Relaxed structures: Ti8Nb

Films of Ti8Nb with (001) faces were cut to different thicknesses. Each has the bulk's composition, and bare surfaces. The in-plane lattice was held at the bulk's, and all atoms relaxed.

The (001) surface of Ti8Nb (I4/mmm), 4.0 Å film, relaxed in r2SCAN:
18
Lattice="8.7704 0 0 0 8.7704 0 0 0 15.0093" pbc="T T F"
Ti 1.48 1.48 6.594
Ti 4.385 1.464 6.632
Ti 7.291 1.48 6.594
Ti 1.464 4.385 6.632
Ti 7.306 4.385 6.632
Ti 1.48 7.291 6.594
Ti 4.385 7.306 6.632
Ti 7.291 7.291 6.594
Nb 4.385 4.385 6.66
Nb 0 0 8.349
Ti 2.921 0 8.377
Ti 5.85 0 8.377
Ti 0 2.921 8.377
Ti 2.905 2.905 8.415
Ti 5.865 2.905 8.415
Ti 0 5.85 8.377
Ti 2.905 5.865 8.415
Ti 5.865 5.865 8.415

The (001) surface of Ti8Nb (I4/mmm), 4.0 Å film, relaxed in PBEsol:
18
Lattice="8.6699 0 0 0 8.6699 0 0 0 15.0093" pbc="T T F"
Ti 4.335 1.449 6.631
Ti 1.462 1.462 6.595
Ti 7.208 1.462 6.595
Ti 1.449 4.335 6.631
Ti 7.221 4.335 6.631
Ti 1.462 7.208 6.595
Ti 4.335 7.221 6.631
Ti 7.208 7.208 6.595
Nb 4.335 4.335 6.657
Nb 0 0 8.352
Ti 2.886 0 8.378
Ti 5.784 0 8.378
Ti 0 2.886 8.378
Ti 2.873 2.873 8.414
Ti 5.797 2.873 8.414
Ti 0 5.784 8.378
Ti 2.873 5.797 8.414
Ti 5.797 5.797 8.414

The (001) surface of Ti8Nb (I4/mmm), 6.0 Å film, relaxed in r2SCAN:
27
Lattice="8.7704 0 0 0 8.7704 0 0 0 17.0186" pbc="T T F"
Ti 4.385 1.507 6.593
Ti 1.507 4.385 6.593
Ti 7.263 4.385 6.593
Ti 4.385 7.263 6.593
Ti 1.472 1.472 6.656
Ti 7.298 1.472 6.656
Nb 4.385 4.385 6.704
Ti 1.472 7.298 6.656
Ti 7.298 7.298 6.656
Nb 0 0 8.509
Ti 3.004 0 8.509
Ti 5.767 0 8.509
Ti 2.888 2.888 8.509
Ti 5.882 2.888 8.509
Ti 0 3.004 8.509
Ti 0 5.767 8.509
Ti 2.888 5.882 8.509
Ti 5.882 5.882 8.509
Nb 4.385 4.385 10.315
Ti 1.472 1.472 10.362
Ti 4.385 1.507 10.426
Ti 7.298 1.472 10.362
Ti 1.507 4.385 10.426
Ti 7.263 4.385 10.426
Ti 1.472 7.298 10.362
Ti 4.385 7.263 10.426
Ti 7.298 7.298 10.362

The (001) surface of Ti8Nb (I4/mmm), 6.0 Å film, relaxed in PBEsol:
27
Lattice="8.6699 0 0 0 8.6699 0 0 0 17.0186" pbc="T T F"
Ti 4.335 1.49 6.605
Ti 1.49 4.335 6.605
Ti 7.18 4.335 6.605
Ti 4.335 7.18 6.605
Ti 1.451 1.451 6.671
Ti 7.219 1.451 6.671
Nb 4.335 4.335 6.742
Ti 1.451 7.219 6.671
Ti 7.219 7.219 6.671
Nb 0 0 8.509
Ti 2.965 0 8.509
Ti 5.705 0 8.509
Ti 2.849 2.849 8.509
Ti 5.82 2.849 8.509
Ti 0 2.965 8.509
Ti 0 5.705 8.509
Ti 2.849 5.82 8.509
Ti 5.82 5.82 8.509
Ti 1.451 1.451 10.347
Ti 7.219 1.451 10.347
Nb 4.335 4.335 10.277
Ti 1.451 7.219 10.347
Ti 7.219 7.219 10.347
Ti 4.335 1.49 10.413
Ti 1.49 4.335 10.413
Ti 7.18 4.335 10.413
Ti 4.335 7.18 10.413

The (001) surface of Ti8Nb (I4/mmm), 8.0 Å film, relaxed in r2SCAN:
36
Lattice="8.7704 0 0 0 8.7704 0 0 0 19.0278" pbc="T T F"
Ti 1.463 1.463 6.624
Ti 7.307 1.463 6.624
Ti 4.385 1.557 6.554
Ti 1.557 4.385 6.554
Ti 7.214 4.385 6.554
Ti 4.385 7.214 6.554
Ti 1.463 7.307 6.624
Ti 7.307 7.307 6.624
Nb 4.385 4.385 6.73
Nb 0 0 8.449
Ti 3.036 0 8.418
Ti 5.735 0 8.418
Ti 0 3.036 8.418
Ti 0 5.735 8.418
Ti 2.86 2.86 8.513
Ti 5.91 2.86 8.513
Ti 2.86 5.91 8.513
Ti 5.91 5.91 8.513
Ti 1.525 1.525 10.515
Ti 7.245 1.525 10.515
Ti 1.525 7.245 10.515
Ti 7.245 7.245 10.515
Ti 4.385 1.349 10.61
Ti 1.349 4.385 10.61
Nb 4.385 4.385 10.579
Ti 7.421 4.385 10.61
Ti 4.385 7.421 10.61
Nb 0 0 12.298
Ti 2.922 2.922 12.404
Ti 5.848 2.922 12.404
Ti 2.922 5.848 12.404
Ti 5.848 5.848 12.404
Ti 2.829 0 12.473
Ti 5.942 0 12.473
Ti 0 2.829 12.473
Ti 0 5.942 12.473

The (001) surface of Ti8Nb (I4/mmm), 8.0 Å film, relaxed in PBEsol:
36
Lattice="8.6699 0 0 0 8.6699 0 0 0 19.0278" pbc="T T F"
Ti 1.443 1.443 6.638
Ti 7.227 1.443 6.638
Ti 4.335 1.528 6.582
Ti 1.528 4.335 6.582
Ti 7.142 4.335 6.582
Ti 4.335 7.142 6.582
Ti 1.443 7.227 6.638
Ti 7.227 7.227 6.638
Nb 4.335 4.335 6.723
Ti 2.977 0 8.438
Ti 5.693 0 8.438
Ti 0 2.977 8.438
Ti 0 5.693 8.438
Nb 0 0 8.492
Ti 2.843 2.843 8.523
Ti 5.827 2.843 8.523
Ti 2.843 5.827 8.523
Ti 5.827 5.827 8.523
Ti 1.492 1.492 10.505
Ti 7.177 1.492 10.505
Nb 4.335 4.335 10.536
Ti 1.492 7.177 10.505
Ti 7.177 7.177 10.505
Ti 4.335 1.358 10.59
Ti 1.358 4.335 10.59
Ti 7.312 4.335 10.59
Ti 4.335 7.312 10.59
Nb 0 0 12.305
Ti 2.807 0 12.445
Ti 5.863 0 12.445
Ti 0 2.807 12.445
Ti 2.892 2.892 12.39
Ti 5.778 2.892 12.39
Ti 2.892 5.778 12.39
Ti 5.778 5.778 12.39
Ti 0 5.863 12.445
